Triclinic Li2AgAuAs4 from first principles

Li2AgAuAs4 was modelled from LiAuP2 (Cc) by making a 1 + 1 superlattice of Au and Ag (001) planes (on the ordered crystal's own axes), then replacing P by As.

Structure relaxed by PBEsol in the program VASP. Also run on that structure: the hybrid HSE06 (VASP). Relaxed separately: the machine-learned potential PET-MAD-S 1.6 and r2SCAN (GPAW).

Computing times, on virtual CPUs of a shared Intel Xeon server
Method | k-points | One run
PBEsol (VASP) | 8×8×8 | not given
r2SCAN (GPAW) | 8×8×8 | 11 min on 8 CPUs
HSE06 (VASP) | 5×4×4 | not given
PBEsol0 (VASP) | 3×3×3 | not given
PET-MAD-S 1.6 | n/a | under 1 s on 1 CPU
One run is the wall time to compute the 8-atom cell from scratch, at fixed geometry with those k-points, plus any analysis of its bands, orbitals and charges, which differs between methods. Semilocal runs correct the energies, forces and stresses of PBEsol0 (VASP) for a coarse k-mesh, and a single run's time leaves them out.

Property | Method and value
Band gap (eV) | PBEsol gives 0.09, HSE06 gives 0.65, r2SCAN gives 0.60
Formation energy (eV/atom) | PBEsol gives −0.205, PET-MAD-S 1.6 gives −0.250
Volume per atom (Å³) | PBEsol gives 19.55, PET-MAD-S 1.6 gives 20.66, r2SCAN gives 20.52
Bulk modulus (GPa) | PET-MAD-S 1.6 gives 39

VdW-DF2 in the program VASP disagrees on the volume per atom, giving 23.27 Å³. r2SCAN in the program VASP has no result, as its relaxation didn't settle in 14 steps.

At 0 K, PET-MAD-S 1.6 finds no imaginary vibration in a supercell of 64 atoms.

The crystal is triclinic (P1). Its primitive cell in extended XYZ format, in Å:
8
Lattice="1.7532 2.5029 -4.735 2.0892 -5.5221 -0.0338 -5.9374 -0.1591 0.0635" pbc="T T T"
Li 2.418 -2.095 -4.628
Li -3.57 0.166 -2.298
As -0.59 -2.871 -1.616
As -1.597 -0.407 -4.011
As -0.227 -2.446 -4.01
As -3.01 -2.409 -1.643
Ag -0.224 1.223 -2.689
Au 0.449 -0.923 -0.484